Relaxed structures: WMoS2Se2

Biaxial strain was applied to a sheet of WMoS2Se2 in its plane. Positive strain is tensile. Only the atoms relaxed in the strained cells.

A sheet of WMoS2Se2, -0.8% biaxial strain in its plane, relaxed in PBEsol (GPAW):
6
Lattice="3.1836 0 0 0 5.5007 0 0 0 16.3808" pbc="T T F"
Se 1.592 3.665 6.492
S 0 0.924 6.633
Mo 1.592 1.807 8.189
W 0 4.62 8.189
S 0 0.924 9.745
Se 1.592 3.665 9.886

A sheet of WMoS2Se2, +0.8% biaxial strain in its plane, relaxed in PBEsol (GPAW):
6
Lattice="3.2349 0 0 0 5.5894 0 0 0 16.3808" pbc="T T F"
Se 1.617 3.725 6.514
S 0 0.938 6.648
Mo 1.617 1.831 8.189
W 0 4.7 8.189
S 0 0.938 9.729
Se 1.617 3.725 9.863

A sheet of WMoS2Se2, +1.6% biaxial strain in its plane, relaxed in PBEsol (GPAW):
6
Lattice="3.2606 0 0 0 5.6338 0 0 0 16.3808" pbc="T T F"
Se 1.63 3.755 6.525
S 0 0.945 6.656
Mo 1.63 1.842 8.189
W 0 4.74 8.189
S 0 0.945 9.722
Se 1.63 3.755 9.853
